Relaxed structures: Cu2ZnSiS4

In Cu2ZnSiS4, one Si atom in 4 was replaced by Ga, Ge or Sb. All runs used one cell of 32 atoms, in which the atoms and the lattice relaxed.

Cu2ZnSiS4 (Pmn21), relaxed in HSE03:
{"group": "Pmn2_1", "cell": {"a": 7.36, "b": 6.484, "c": 6.155}, "sites": [["Cu", "4b", 0.2478, 0.172, 0.9977], ["S", "2a", 0, 0.3602, 0.1235], ["S", "2a", 0, 0.679, 0.6596], ["S", "4b", 0.2356, 0.832, 0.1234], ["Si", "2a", 0, 0.6704, 0.0076], ["Zn", "2a", 0, 0.3498, 0.5072]]}

Ga substituting for Si in Cu2ZnSiS4 (Pmn21), 1 in 4, relaxed in r2SCAN:
32
Lattice="0 6.4368 -6.1343 0 -6.4465 -6.1445 -7.323 -0.0049 -6.1394" pbc="T T T"
Cu -5.458 1.099 -15.341
S -5.403 -1.094 -14.569
Cu -5.502 -1.108 -12.277
Cu -1.85 -1.128 -12.276
Zn -3.635 2.205 -12.219
S -5.497 -5.438 -11.469
S -1.826 1.003 -11.464
S -5.587 1.081 -11.531
S -3.679 -2.089 -11.313
Zn 0 -2.271 -9.204
Si -3.66 -2.13 -9.159
Cu -5.466 1.108 -9.241
Cu -1.865 1.104 -9.201
Si -3.663 4.311 -9.154
S -3.652 -4.154 -8.441
S -5.382 -1.067 -8.426
S -1.92 -1.089 -8.43
S -3.671 2.288 -8.436
S -1.941 5.374 -8.421
S 0 2.064 -8.274
Ga 0 -4.325 -6.104
Cu -5.473 -1.124 -6.136
Cu -1.821 -1.103 -6.137
Si 0 2.13 -6.116
Zn -3.688 2.21 -6.08
S 0 -2.186 -5.352
S -1.736 1.085 -5.392
S 0 4.165 -5.423
S -3.644 -2.085 -5.174
Zn 0 -2.209 -3.054
Cu -1.857 1.113 -3.101
S 0 2.049 -2.232

Ga substituting for Si in Cu2ZnSiS4 (Pmn21), 1 in 4, relaxed in PBEsol:
32
Lattice="0 6.3804 -6.0926 0 -6.3891 -6.1016 -7.2791 -0.0043 -6.0971" pbc="T T T"
Cu -5.425 1.085 -15.232
S -5.381 -1.069 -14.457
Cu -5.468 -1.092 -12.197
Cu -1.841 -1.12 -12.195
Zn -3.613 2.186 -12.137
S -5.46 -5.402 -11.379
S -1.819 0.983 -11.374
S -5.541 1.058 -11.44
S -3.66 -2.061 -11.255
Cu -5.433 1.095 -9.182
Zn 0 -2.244 -9.142
Si -3.64 -2.113 -9.095
Cu -1.855 1.089 -9.135
Si -3.64 4.272 -9.091
S -3.63 -4.143 -8.382
S -1.898 -1.065 -8.36
S -5.362 -1.041 -8.357
S -3.65 2.241 -8.378
S -1.918 5.344 -8.352
S 0 2.036 -8.236
Ga 0 -4.283 -6.061
Cu -5.438 -1.116 -6.098
Cu -1.811 -1.087 -6.099
Si 0 2.114 -6.073
Zn -3.667 2.19 -6.04
S 0 4.156 -5.385
S 0 -2.144 -5.315
S -1.738 1.063 -5.343
S -3.62 -2.057 -5.158
Cu -1.846 1.099 -3.085
Zn 0 -2.188 -3.029
S 0 2.024 -2.23

Ga substituting for Si in Cu2ZnSiS4 (Pmn21), 1 in 4, relaxed in r2SCAN+D3(BJ)-ATM:
32
Lattice="0 6.4083 -6.1123 0 -6.4183 -6.1227 -7.2918 -0.005 -6.1175" pbc="T T T"
Cu -5.435 1.092 -15.285
S -5.383 -1.087 -14.516
Cu -5.478 -1.102 -12.235
Cu -1.842 -1.125 -12.234
Zn -3.619 2.195 -12.176
S -5.56 1.073 -11.488
S -5.473 -5.417 -11.427
S -1.818 0.996 -11.421
S -3.664 -2.08 -11.275
Zn 0 -2.259 -9.172
Cu -5.441 1.101 -9.21
Cu -1.857 1.097 -9.168
Si -3.645 -2.121 -9.126
Si -3.647 4.292 -9.121
S -3.637 -4.139 -8.409
S -5.362 -1.06 -8.395
S -1.909 -1.082 -8.398
S -3.655 2.274 -8.404
S -1.93 5.353 -8.389
S 0 2.054 -8.246
Ga 0 -4.306 -6.083
Cu -5.45 -1.12 -6.117
Cu -1.814 -1.097 -6.118
Si 0 2.121 -6.094
Zn -3.672 2.2 -6.059
S -1.732 1.078 -5.371
S 0 4.15 -5.401
S 0 -2.174 -5.332
S -3.628 -2.075 -5.157
Cu -1.851 1.106 -3.092
Zn 0 -2.198 -3.042
S 0 2.039 -2.225

Ga substituting for Si in Cu2ZnSiS4 (Pmn21), 1 in 4, relaxed in HSE06:
32
Lattice="0 6.5243 -6.1781 0 -6.5321 -6.1861 -7.3362 -0.0039 -6.1821" pbc="T T T"
Cu -5.461 1.129 -15.449
S -5.404 -1.113 -14.688
Cu -5.518 -1.136 -12.358
Cu -1.853 -1.148 -12.351
Zn -3.642 2.24 -12.296
S -5.51 -5.506 -11.565
S -1.827 1.022 -11.561
S -5.609 1.104 -11.635
S -3.688 -2.131 -11.369
Zn 0 -2.31 -9.266
Cu -5.472 1.135 -9.304
Cu -1.875 1.133 -9.267
Si -3.667 -2.15 -9.219
Si -3.67 4.378 -9.215
S -3.656 -4.167 -8.495
S -5.381 -1.088 -8.498
S -1.933 -1.109 -8.506
S -3.68 2.361 -8.491
S -1.955 5.44 -8.494
S 0 2.11 -8.315
Cu -5.483 -1.144 -6.169
Cu -1.818 -1.132 -6.175
Si 0 2.156 -6.163
Ga 0 -4.391 -6.144
Zn -3.694 2.244 -6.114
S -1.727 1.108 -5.453
S 0 4.183 -5.462
S 0 -2.248 -5.381
S -3.648 -2.127 -5.187
Zn 0 -2.243 -3.068
Cu -1.864 1.139 -3.122
S 0 2.09 -2.236

Ge substituting for Si in Cu2ZnSiS4 (Pmn21), 1 in 4, relaxed in r2SCAN:
32
Lattice="0 6.4261 -6.1266 0 -6.4312 -6.1319 -7.3376 -0.0026 -6.1293" pbc="T T T"
Cu -5.482 1.092 -15.325
S -5.409 -1.083 -14.548
Cu -5.512 -1.096 -12.273
Cu -1.839 -1.122 -12.271
Zn -3.674 2.231 -12.215
S -5.534 -5.409 -11.46
S -1.804 1.019 -11.457
S -5.6 1.072 -11.497
S -3.679 -2.07 -11.293
Zn 0 -2.235 -9.177
Cu -5.477 1.097 -9.225
Cu -1.855 1.095 -9.196
Si -3.668 -2.127 -9.145
Si -3.669 4.302 -9.142
S -3.666 -4.146 -8.433
S -5.397 -1.068 -8.417
S -1.929 -1.08 -8.419
S -3.671 2.283 -8.43
S -1.941 5.36 -8.415
S 0 2.055 -8.241
Ge 0 -4.303 -6.09
Cu -5.498 -1.119 -6.142
Cu -1.825 -1.093 -6.143
Si 0 2.122 -6.091
Zn -3.664 2.233 -6.086
S -1.738 1.075 -5.368
S 0 4.148 -5.393
S 0 -2.197 -5.345
S -3.659 -2.067 -5.164
Cu -1.86 1.1 -3.096
Zn 0 -2.224 -3.008
S 0 2.044 -2.198

Ge substituting for Si in Cu2ZnSiS4 (Pmn21), 1 in 4, relaxed in PBEsol:
32
Lattice="0 6.3696 -6.0852 0 -6.3745 -6.0904 -7.2989 -0.0025 -6.0878" pbc="T T T"
Cu -5.453 1.086 -15.219
S -5.391 -1.059 -14.44
Cu -5.482 -1.088 -12.19
Cu -1.83 -1.118 -12.188
Zn -3.652 2.208 -12.133
S -5.493 -5.378 -11.372
S -1.805 0.994 -11.369
S -5.559 1.05 -11.411
S -3.661 -2.041 -11.236
Cu -5.446 1.091 -9.163
Zn 0 -2.212 -9.116
Si -3.649 -2.108 -9.082
Cu -1.846 1.089 -9.131
Si -3.65 4.264 -9.08
S -3.647 -4.134 -8.377
S -1.908 -1.057 -8.353
S -5.379 -1.044 -8.351
S -3.652 2.238 -8.374
S -1.92 5.328 -8.348
S 0 2.026 -8.205
Cu -5.469 -1.116 -6.1
Cu -1.817 -1.086 -6.102
Ge 0 -4.264 -6.048
Si 0 2.104 -6.048
Zn -3.646 2.211 -6.045
S 0 4.137 -5.358
S 0 -2.15 -5.309
S -1.74 1.053 -5.323
S -3.638 -2.039 -5.149
Cu -1.853 1.093 -3.075
Zn 0 -2.202 -2.988
S 0 2.016 -2.205

Ge substituting for Si in Cu2ZnSiS4 (Pmn21), 1 in 4, relaxed in r2SCAN+D3(BJ)-ATM:
32
Lattice="0 6.3977 -6.1049 0 -6.4028 -6.1103 -7.3064 -0.0026 -6.1076" pbc="T T T"
Cu -5.459 1.088 -15.271
S -5.388 -1.075 -14.495
Cu -5.488 -1.091 -12.231
Cu -1.83 -1.118 -12.229
Zn -3.658 2.219 -12.172
S -5.573 1.065 -11.455
S -5.508 -5.388 -11.418
S -1.798 1.013 -11.415
S -3.663 -2.06 -11.255
Cu -5.452 1.092 -9.193
Cu -1.848 1.09 -9.164
Zn 0 -2.223 -9.144
Si -3.653 -2.117 -9.112
Si -3.654 4.283 -9.11
S -3.651 -4.131 -8.402
S -5.377 -1.061 -8.386
S -1.918 -1.073 -8.388
S -3.656 2.27 -8.399
S -1.93 5.339 -8.384
S 0 2.045 -8.214
Ge 0 -4.284 -6.068
Cu -5.476 -1.115 -6.122
Cu -1.818 -1.089 -6.123
Si 0 2.113 -6.069
Zn -3.648 2.222 -6.065
S 0 4.132 -5.372
S 0 -2.185 -5.325
S -1.733 1.068 -5.348
S -3.643 -2.058 -5.147
Cu -1.854 1.095 -3.086
Zn 0 -2.213 -2.998
S 0 2.035 -2.191

Ge substituting for Si in Cu2ZnSiS4 (Pmn21), 1 in 4, relaxed in HSE06:
32
Lattice="0 6.4949 -6.162 0 -6.5004 -6.1677 -7.3812 -0.0027 -6.1649" pbc="T T T"
Cu -5.512 1.107 -15.409
S -5.43 -1.108 -14.651
Cu -5.545 -1.111 -12.343
Cu -1.848 -1.137 -12.341
Zn -3.7 2.265 -12.28
S -5.646 1.096 -11.579
S -5.579 -5.45 -11.545
S -1.803 1.047 -11.542
S -3.7 -2.101 -11.34
Cu -5.505 1.11 -9.274
Zn 0 -2.27 -9.227
Si -3.69 -2.149 -9.197
Cu -1.869 1.11 -9.244
Si -3.691 4.349 -9.194
S -3.688 -4.158 -8.479
S -5.418 -1.094 -8.483
S -1.951 -1.106 -8.486
S -3.693 2.339 -8.476
S -1.963 5.403 -8.48
S 0 2.087 -8.27
Cu -5.533 -1.135 -6.176
Cu -1.836 -1.108 -6.178
Ge 0 -4.353 -6.124
Si 0 2.144 -6.125
Zn -3.681 2.268 -6.116
S 0 -2.26 -5.375
S -1.735 1.099 -5.414
S 0 4.16 -5.422
S -3.681 -2.098 -5.175
Cu -1.876 1.113 -3.109
Zn 0 -2.258 -3.021
S 0 2.077 -2.186

Ge substituting for Si in Cu2ZnSiS4 (Pmn21), 1 in 4, relaxed in HSE03:
32
Lattice="0 6.498 -6.1654 0 -6.5036 -6.1712 -7.3863 -0.0028 -6.1683" pbc="T T T"
Cu -5.516 1.107 -15.418
S -5.434 -1.109 -14.658
Cu -5.549 -1.111 -12.349
Cu -1.85 -1.138 -12.347
Zn -3.703 2.266 -12.288
S -5.582 -5.454 -11.551
S -5.65 1.096 -11.585
S -1.804 1.047 -11.548
S -3.703 -2.101 -11.347
Cu -5.51 1.11 -9.279
Zn 0 -2.271 -9.233
Si -3.692 -2.15 -9.203
Cu -1.87 1.11 -9.249
Si -3.694 4.351 -9.2
S -3.691 -4.161 -8.485
S -5.422 -1.094 -8.487
S -1.952 -1.106 -8.49
S -3.696 2.339 -8.482
S -1.964 5.406 -8.484
S 0 2.087 -8.275
Cu -5.536 -1.135 -6.179
Cu -1.837 -1.108 -6.181
Ge 0 -4.355 -6.127
Si 0 2.145 -6.129
Zn -3.684 2.269 -6.119
S 0 -2.259 -5.379
S -1.736 1.099 -5.417
S 0 4.164 -5.426
S -3.684 -2.098 -5.178
Cu -1.877 1.113 -3.111
Zn 0 -2.259 -3.023
S 0 2.077 -2.188

Sb substituting for Si in Cu2ZnSiS4 (Pmn21), 1 in 4, spin-polarized, relaxed in r2SCAN:
32
Lattice="0 6.4551 -6.1694 0 -6.4994 -6.2158 -7.3898 -0.0222 -6.1926" pbc="T T T"
Cu -5.504 1.023 -15.423
S -5.471 -1.188 -14.695
Cu -1.914 -1.189 -12.384
Cu -5.536 -1.124 -12.407
Zn -3.699 2.206 -12.327
S -5.634 1.074 -11.671
S -5.437 -5.58 -11.505
S -1.953 0.897 -11.482
S -3.737 -2.153 -11.387
Zn 0 -2.306 -9.371
Cu -5.465 1.049 -9.394
Si -3.685 -2.189 -9.23
Cu -1.886 1.045 -9.231
Si -3.704 4.288 -9.207
S -3.679 -4.21 -8.513
S -1.919 -1.165 -8.502
S -5.381 -1.091 -8.477
S -3.711 2.268 -8.489
S -2.008 5.386 -8.453
S 0 2.066 -8.337
Sb 0 -4.265 -6.198
Cu -5.476 -1.167 -6.191
Cu -1.853 -1.101 -6.214
Si 0 2.137 -6.178
Zn -3.691 2.228 -6.134
S -1.756 1.096 -5.479
S 0 4.183 -5.509
S -3.653 -2.131 -5.194
S 0 -1.937 -5.24
Cu -1.925 1.072 -3.202
Zn 0 -2.178 -2.948
S 0 1.986 -2.505

Sb substituting for Si in Cu2ZnSiS4 (Pmn21), 1 in 4, spin-polarized, relaxed in PBEsol:
32
Lattice="0 6.4028 -6.1267 0 -6.4307 -6.1561 -7.3546 -0.014 -6.1414" pbc="T T T"
Cu -5.476 1.041 -15.291
S -5.449 -1.135 -14.561
Cu -1.898 -1.175 -12.285
Cu -5.505 -1.102 -12.302
Zn -3.681 2.196 -12.233
S -5.596 1.063 -11.561
S -5.386 -5.534 -11.39
S -1.969 0.883 -11.375
S -3.72 -2.107 -11.317
Zn 0 -2.249 -9.285
Cu -5.442 1.058 -9.306
Si -3.671 -2.152 -9.154
Cu -1.878 1.055 -9.149
Si -3.684 4.264 -9.14
S -3.66 -4.181 -8.442
S -5.375 -1.055 -8.402
S -1.905 -1.121 -8.42
S -3.694 2.236 -8.428
S -1.979 5.362 -8.388
S 0 2.041 -8.29
Cu -1.85 -1.088 -6.161
Sb 0 -4.238 -6.13
Cu -5.456 -1.161 -6.144
Si 0 2.122 -6.122
Zn -3.673 2.21 -6.091
S 0 4.179 -5.467
S -1.759 1.077 -5.42
S -3.635 -2.093 -5.175
S 0 -1.906 -5.216
Cu -1.913 1.072 -3.165
Zn 0 -2.162 -2.933
S 0 1.986 -2.49

Sb substituting for Si in Cu2ZnSiS4 (Pmn21), 1 in 4, spin-polarized, relaxed in r2SCAN+D3(BJ)-ATM:
32
Lattice="0 6.4163 -6.146 0 -6.4707 -6.2031 -7.3519 -0.0272 -6.1745" pbc="T T T"
Cu -5.479 1.003 -15.376
S -5.45 -1.196 -14.651
Cu -5.508 -1.132 -12.376
Cu -1.902 -1.188 -12.349
Zn -3.673 2.185 -12.29
S -5.597 1.054 -11.638
S -5.425 -5.554 -11.475
S -3.716 -2.149 -11.355
S -1.926 0.89 -11.447
Cu -5.427 1.031 -9.373
Zn 0 -2.309 -9.35
Si -3.665 -2.187 -9.204
Cu -1.873 1.03 -9.201
Si -3.686 4.257 -9.176
S -3.661 -4.202 -8.489
S -1.902 -1.169 -8.477
S -3.691 2.241 -8.461
S -5.352 -1.09 -8.447
S -2 5.354 -8.418
S 0 2.046 -8.309
Sb 0 -4.225 -6.198
Cu -5.45 -1.161 -6.174
Cu -1.844 -1.105 -6.202
Si 0 2.119 -6.157
Zn -3.679 2.213 -6.116
S -1.755 1.081 -5.464
S 0 4.16 -5.49
S -3.636 -2.121 -5.181
S 0 -1.92 -5.206
Cu -1.925 1.058 -3.199
Zn 0 -2.166 -2.926
S 0 1.958 -2.512

Sb substituting for Si in Cu2ZnSiS4 (Pmn21), 1 in 4, spin-polarized, relaxed in HSE06:
32
Lattice="0 6.5303 -6.2009 0 -6.5604 -6.232 -7.4448 -0.015 -6.2164" pbc="T T T"
Cu -5.539 1.067 -15.48
S -5.493 -1.186 -14.773
Cu -5.572 -1.118 -12.454
Cu -1.926 -1.204 -12.435
Zn -3.755 2.254 -12.371
S -5.702 1.109 -11.72
S -5.462 -5.613 -11.569
S -1.983 0.932 -11.553
S -3.765 -2.17 -11.413
Zn 0 -2.312 -9.394
Cu -5.51 1.079 -9.409
Si -3.714 -2.196 -9.265
Cu -1.906 1.083 -9.264
Si -3.731 4.35 -9.249
S -1.952 -1.171 -8.556
S -3.706 -4.206 -8.537
S -5.419 -1.109 -8.532
S -3.739 2.34 -8.522
S -2.026 5.436 -8.517
S 0 2.11 -8.358
Sb 0 -4.354 -6.189
Cu -5.519 -1.189 -6.219
Cu -1.873 -1.103 -6.238
Si 0 2.167 -6.204
Zn -3.69 2.269 -6.155
S -1.743 1.124 -5.503
S 0 4.204 -5.53
S 0 -2.024 -5.298
S -3.68 -2.155 -5.197
Cu -1.935 1.094 -3.192
Zn 0 -2.212 -2.976
S 0 2.047 -2.452

Sb substituting for Si in Cu2ZnSiS4 (Pmn21), 1 in 4, spin-polarized, relaxed in HSE03:
32
Lattice="0 6.5357 -6.2049 0 -6.5627 -6.233 -7.4521 -0.0135 -6.219" pbc="T T T"
Cu -5.543 1.072 -15.486
S -5.497 -1.182 -14.777
Cu -5.578 -1.115 -12.458
Cu -1.929 -1.202 -12.44
Zn -3.76 2.257 -12.377
S -5.709 1.113 -11.724
S -5.461 -5.617 -11.57
S -1.991 0.932 -11.556
S -3.769 -2.168 -11.419
Zn 0 -2.308 -9.397
Cu -5.518 1.083 -9.412
Si -3.718 -2.194 -9.268
Cu -1.909 1.085 -9.267
Si -3.734 4.355 -9.254
S -1.955 -1.168 -8.558
S -3.709 -4.206 -8.541
S -5.425 -1.107 -8.536
S -3.743 2.343 -8.527
S -2.027 5.442 -8.522
S 0 2.112 -8.363
Sb 0 -4.36 -6.187
Cu -5.523 -1.189 -6.221
Cu -1.875 -1.102 -6.239
Si 0 2.171 -6.207
Zn -3.693 2.271 -6.158
S -1.744 1.127 -5.505
S 0 4.209 -5.534
S 0 -2.025 -5.304
S -3.683 -2.155 -5.2
Cu -1.934 1.097 -3.193
Zn 0 -2.214 -2.98
S 0 2.051 -2.452
